Relaxed structures: MgZn2Se2Te

One point defect at a time was put into MgZn2Se2Te: Zn vacancy (site 2 of 4); Te-on-Se antisite (site 3 of 4). The perfect cell has 48 atoms. Its lattice was held, and the atoms relaxed.

MgZn2Se2Te (P3m1), relaxed in r2SCAN+D4+SOC (our DFT code):
{"group": "P3m1", "cell": {"a": 4.162, "c": 20.503}, "sites": [["Mg", "1a", 0, 0, 0.0136], ["Mg", "1b", "1/3", "2/3", 0.3361], ["Se", "1a", 0, 0, 0.1387], ["Se", "1a", 0, 0, 0.6168], ["Se", "1b", "1/3", "2/3", 0.4613], ["Se", "1c", "2/3", "1/3", 0.2945], ["Te", "1b", "1/3", "2/3", 0.9552], ["Te", "1c", "2/3", "1/3", 0.7808], ["Zn", "1a", 0, 0, 0.4976], ["Zn", "1b", "1/3", "2/3", 0.8277], ["Zn", "1c", "2/3", "1/3", 0.1753], ["Zn", "1c", "2/3", "1/3", 0.6525]]}

A neutral Zn vacancy (site 2 of 4) in MgZn2Se2Te (P3m1), 48-atom cell, relaxed in r2SCAN (our DFT code):
{"group": "P3m1", "cell": {"a": 8.354, "c": 20.583}, "sites": [["Mg", "1b", "1/3", "2/3", 0.3368], ["Mg", "1c", "2/3", "1/3", 0.014], ["Mg", "3d", 0.1666, 0.3332, 0.0154], ["Mg", "3d", 0.3334, 0.1667, 0.3385], ["Se", "1a", 0, 0, 0.2955], ["Se", "1b", "1/3", "2/3", 0.4607], ["Se", "1c", "2/3", "1/3", 0.1382], ["Se", "1c", "2/3", "1/3", 0.6186], ["Se", "3d", 0.1662, 0.3325, 0.6182], ["Se", "3d", 0.1666, 0.3332, 0.1393], ["Se", "3d", 0.3332, 0.1666, 0.4628], ["Se", "3d", 0.5005, 0.0009, 0.2948], ["Te", "1a", 0, 0, 0.7673], ["Te", "1b", "1/3", "2/3", 0.9546], ["Te", "3d", 0.3321, 0.1661, 0.9539], ["Te", "3d", 0.501, 0.002, 0.7793], ["Zn", "1a", 0, 0, 0.1773], ["Zn", "1b", "1/3", "2/3", 0.8265], ["Zn", "1c", "2/3", "1/3", 0.4994], ["Zn", "3d", 0.0114, 0.5057, 0.6463], ["Zn", "3d", 0.1678, 0.3356, 0.501], ["Zn", "3d", 0.319, 0.1595, 0.8264], ["Zn", "3d", 0.5004, 0.0007, 0.1768]]}

A neutral Zn vacancy (site 2 of 4) in MgZn2Se2Te (P3m1), 48-atom cell, relaxed in PBEsol (VASP):
{"group": "P3m1", "cell": {"a": 8.307, "c": 20.512}, "sites": [["Mg", "1b", "1/3", "2/3", 0.338], ["Mg", "1c", "2/3", "1/3", 0.0133], ["Mg", "3d", 0.1664, 0.3328, 0.0154], ["Mg", "3d", 0.3335, 0.1667, 0.3395], ["Se", "1a", 0, 0, 0.2955], ["Se", "1b", "1/3", "2/3", 0.4626], ["Se", "1c", "2/3", "1/3", 0.1382], ["Se", "1c", "2/3", "1/3", 0.6195], ["Se", "3d", 0.1639, 0.3277, 0.6198], ["Se", "3d", 0.1666, 0.3331, 0.1398], ["Se", "3d", 0.333, 0.1665, 0.4641], ["Se", "3d", 0.5005, 0.0009, 0.2948], ["Te", "1a", 0, 0, 0.7629], ["Te", "1b", "1/3", "2/3", 0.9531], ["Te", "3d", 0.3314, 0.1657, 0.9518], ["Te", "3d", 0.5012, 0.0025, 0.7785], ["Zn", "1a", 0, 0, 0.1774], ["Zn", "1b", "1/3", "2/3", 0.8252], ["Zn", "1c", "2/3", "1/3", 0.5004], ["Zn", "3d", 0.0126, 0.5063, 0.6464], ["Zn", "3d", 0.1677, 0.3354, 0.5024], ["Zn", "3d", 0.3163, 0.1581, 0.8244], ["Zn", "3d", 0.5005, 0.0009, 0.1768]]}

A neutral Zn vacancy (site 2 of 4) in MgZn2Se2Te (P3m1), 48-atom cell, relaxed in r2SCAN+D4+SOC (our DFT code):
{"group": "P3m1", "cell": {"a": 8.324, "c": 20.503}, "sites": [["Mg", "1b", "1/3", "2/3", 0.3376], ["Mg", "1c", "2/3", "1/3", 0.0135], ["Mg", "3d", 0.1665, 0.3329, 0.0152], ["Mg", "3d", 0.3334, 0.1667, 0.3389], ["Se", "1a", 0, 0, 0.2957], ["Se", "1b", "1/3", "2/3", 0.4618], ["Se", "1c", "2/3", "1/3", 0.138], ["Se", "1c", "2/3", "1/3", 0.6191], ["Se", "3d", 0.1642, 0.3285, 0.6193], ["Se", "3d", 0.1665, 0.3331, 0.1393], ["Se", "3d", 0.3332, 0.1666, 0.4632], ["Se", "3d", 0.5004, 0.0008, 0.2951], ["Te", "1a", 0, 0, 0.7664], ["Te", "1b", "1/3", "2/3", 0.9545], ["Te", "3d", 0.3318, 0.1659, 0.9532], ["Te", "3d", 0.5008, 0.0016, 0.7789], ["Zn", "1a", 0, 0, 0.1774], ["Zn", "1b", "1/3", "2/3", 0.8261], ["Zn", "1c", "2/3", "1/3", 0.5], ["Zn", "3d", 0.0132, 0.5066, 0.6455], ["Zn", "3d", 0.1674, 0.3349, 0.5018], ["Zn", "3d", 0.3198, 0.1599, 0.8252], ["Zn", "3d", 0.5004, 0.0007, 0.1768]]}

A neutral Te-on-Se antisite (site 3 of 4) in MgZn2Se2Te (P3m1), 48-atom cell, relaxed in r2SCAN (our DFT code):
{"group": "P3m1", "cell": {"a": 8.354, "c": 20.583}, "sites": [["Mg", "1b", "1/3", "2/3", 0.3364], ["Mg", "1c", "2/3", "1/3", 0.0131], ["Mg", "3d", 0.1677, 0.3354, 0.0118], ["Mg", "3d", 0.3503, 0.1752, 0.3394], ["Se", "1b", "1/3", "2/3", 0.4615], ["Se", "1c", "2/3", "1/3", 0.1381], ["Se", "1c", "2/3", "1/3", 0.6192], ["Se", "3d", 0.0015, 0.5007, 0.2936], ["Se", "3d", 0.1668, 0.3336, 0.6174], ["Se", "3d", 0.1682, 0.3365, 0.1362], ["Se", "3d", 0.3358, 0.1679, 0.4638], ["Te", "1a", 0, 0, 0.2941], ["Te", "1a", 0, 0, 0.781], ["Te", "1b", "1/3", "2/3", 0.953], ["Te", "3d", 0.3337, 0.1668, 0.9548], ["Te", "3d", 0.5002, 0.0004, 0.781], ["Zn", "1a", 0, 0, 0.1683], ["Zn", "1a", 0, 0, 0.653], ["Zn", "1b", "1/3", "2/3", 0.8264], ["Zn", "1c", "2/3", "1/3", 0.5011], ["Zn", "3d", 0.0006, 0.5003, 0.6533], ["Zn", "3d", 0.1671, 0.3342, 0.4985], ["Zn", "3d", 0.3332, 0.1666, 0.8277], ["Zn", "3d", 0.5002, 0.0003, 0.1743]]}

A neutral Te-on-Se antisite (site 3 of 4) in MgZn2Se2Te (P3m1), 48-atom cell, relaxed in PBEsol (VASP):
{"group": "P3m1", "cell": {"a": 8.307, "c": 20.512}, "sites": [["Mg", "1a", 0, 0, 0.0132], ["Mg", "1c", "2/3", "1/3", 0.337], ["Mg", "3d", 0.158, 0.316, 0.34], ["Mg", "3d", 0.5011, 0.0022, 0.0119], ["Se", "1a", 0, 0, 0.1384], ["Se", "1a", 0, 0, 0.6195], ["Se", "1c", "2/3", "1/3", 0.4623], ["Se", "3d", 0.1655, 0.3311, 0.4647], ["Se", "3d", 0.3351, 0.1675, 0.2932], ["Se", "3d", 0.5001, 0.0002, 0.6177], ["Se", "3d", 0.5016, 0.0031, 0.1366], ["Te", "1b", "1/3", "2/3", 0.2938], ["Te", "1b", "1/3", "2/3", 0.7806], ["Te", "1c", "2/3", "1/3", 0.9518], ["Te", "3d", 0.1665, 0.333, 0.9537], ["Te", "3d", 0.3328, 0.1664, 0.7806], ["Zn", "1a", 0, 0, 0.5014], ["Zn", "1b", "1/3", "2/3", 0.1682], ["Zn", "1b", "1/3", "2/3", 0.653], ["Zn", "1c", "2/3", "1/3", 0.8257], ["Zn", "3d", 0.1667, 0.3335, 0.8271], ["Zn", "3d", 0.3329, 0.1665, 0.1741], ["Zn", "3d", 0.3339, 0.167, 0.6533], ["Zn", "3d", 0.5004, 0.0009, 0.4988]]}

A neutral Te-on-Se antisite (site 3 of 4) in MgZn2Se2Te (P3m1), 48-atom cell, relaxed in r2SCAN+D4+SOC (our DFT code):
{"group": "P3m1", "cell": {"a": 8.324, "c": 20.503}, "sites": [["Mg", "1b", "1/3", "2/3", 0.3365], ["Mg", "1c", "2/3", "1/3", 0.0133], ["Mg", "3d", 0.1677, 0.3353, 0.0119], ["Mg", "3d", 0.3505, 0.1752, 0.3395], ["Se", "1b", "1/3", "2/3", 0.4616], ["Se", "1c", "2/3", "1/3", 0.1382], ["Se", "1c", "2/3", "1/3", 0.6193], ["Se", "3d", 0.0016, 0.5008, 0.2936], ["Se", "3d", 0.1668, 0.3336, 0.6174], ["Se", "3d", 0.1682, 0.3365, 0.1363], ["Se", "3d", 0.3358, 0.1679, 0.4639], ["Te", "1a", 0, 0, 0.2943], ["Te", "1a", 0, 0, 0.7808], ["Te", "1b", "1/3", "2/3", 0.953], ["Te", "3d", 0.3337, 0.1669, 0.9547], ["Te", "3d", 0.5002, 0.0004, 0.7809], ["Zn", "1a", 0, 0, 0.1683], ["Zn", "1a", 0, 0, 0.6528], ["Zn", "1b", "1/3", "2/3", 0.8264], ["Zn", "1c", "2/3", "1/3", 0.5011], ["Zn", "3d", 0.0007, 0.5003, 0.6531], ["Zn", "3d", 0.1671, 0.3342, 0.4984], ["Zn", "3d", 0.3332, 0.1666, 0.8276], ["Zn", "3d", 0.5002, 0.0003, 0.1742]]}
